Relaxed structures: InGaAlAs3

In InGaAlAs3, every As atom was replaced by P or Sb. Each began in the structure of InGaAlAs3, and the atoms and the lattice relaxed within its symmetry.

InGaAlSb3 (Imm2), relaxed in PBE (VASP):
{"group": "Imm2", "cell": {"a": 4.496, "b": 4.5, "c": 19.079}, "sites": [["Al", "2a", 0, 0, 0.3367], ["Ga", "2a", 0, 0, 0.9967], ["In", "2a", 0, 0, 0.6665], ["Sb", "2b", 0, 0.5, 0.2576], ["Sb", "2b", 0, 0.5, 0.5759], ["Sb", "2b", 0, 0.5, 0.9166]]}

InGaAlP3 (Imm2), held on the lattice of InGaAlAs3, relaxed in PBE (VASP):
{"group": "Imm2", "cell": {"a": 4.158, "b": 4.164, "c": 17.681}, "sites": [["Al", "2a", 0, 0, 0.3371], ["Ga", "2a", 0, 0, 0.9957], ["In", "2a", 0, 0, 0.667], ["P", "2b", 0, 0.5, 0.2598], ["P", "2b", 0, 0.5, 0.5749], ["P", "2b", 0, 0.5, 0.9155]]}
